Relaxed structures: MgAg3

In MgAg3, every Ag atom was replaced by Cu, Pd or Cd. Each began in the structure of MgAg3, and the atoms and the lattice relaxed within its symmetry.

MgAg3 (Pmmn), relaxed in PBEsol (VASP):
{"group": "Pmmn", "origin": 2, "cell": {"a": 4.724, "b": 5.755, "c": 4.986}, "sites": [["Ag", "2b", 0.25, 0.75, 0.1713], ["Ag", "4e", 0.25, 0.5005, 0.6682], ["Mg", "2a", 0.25, 0.25, 0.1654]]}

MgCu3 (Pmmn), relaxed in PBEsol (VASP):
{"group": "Pmmn", "origin": 2, "cell": {"a": 4.274, "b": 5.244, "c": 4.602}, "sites": [["Cu", "2b", 0.25, 0.75, 0.194], ["Cu", "4e", 0.25, 0.0008, 0.6585], ["Mg", "2a", 0.25, 0.25, 0.154]]}

MgPd3 (Pmmn), relaxed in r2SCAN (VASP):
{"group": "Pmmn", "origin": 2, "cell": {"a": 4.54, "b": 5.639, "c": 4.78}, "sites": [["Mg", "2a", 0.25, 0.25, 0.1679], ["Pd", "2b", 0.25, 0.75, 0.1742], ["Pd", "4e", 0.25, 0.0015, 0.671]]}

MgPd3 (Pmmn), relaxed in PBEsol (VASP):
{"group": "Pmmn", "origin": 2, "cell": {"a": 4.512, "b": 5.597, "c": 4.747}, "sites": [["Mg", "2a", 0.25, 0.25, 0.1682], ["Pd", "2b", 0.25, 0.75, 0.1758], ["Pd", "4e", 0.25, 0.0017, 0.6704]]}

MgCd3 (Pmmn), relaxed in r2SCAN (VASP):
{"group": "Pmmn", "origin": 2, "cell": {"a": 5.029, "b": 6.277, "c": 5.328}, "sites": [["Cd", "2b", 0.25, 0.75, 0.1676], ["Cd", "4e", 0.25, 0.0015, 0.6663], ["Mg", "2a", 0.25, 0.25, 0.162]]}

MgCd3 (Pmmn), relaxed in PBEsol (VASP):
{"group": "Pmmn", "origin": 2, "cell": {"a": 4.986, "b": 6.231, "c": 5.282}, "sites": [["Cd", "2b", 0.25, 0.75, 0.1696], ["Cd", "4e", 0.25, 0.0011, 0.6669], ["Mg", "2a", 0.25, 0.25, 0.1624]]}

MgCd3 (Pmmn), held on the lattice of MgAg3, relaxed in r2SCAN (VASP):
{"group": "Pmmn", "origin": 2, "cell": {"a": 4.77, "b": 5.808, "c": 5.033}, "sites": [["Cd", "2b", 0.25, 0.75, 0.1674], ["Cd", "4e", 0.25, 0.001, 0.6675], ["Mg", "2a", 0.25, 0.25, 0.1623]]}

MgCd3 (Pmmn), held on the lattice of MgAg3, relaxed in PBEsol (VASP):
{"group": "Pmmn", "origin": 2, "cell": {"a": 4.724, "b": 5.755, "c": 4.986}, "sites": [["Cd", "2b", 0.25, 0.75, 0.1684], ["Cd", "4e", 0.25, 0.0009, 0.6681], ["Mg", "2a", 0.25, 0.25, 0.163]]}
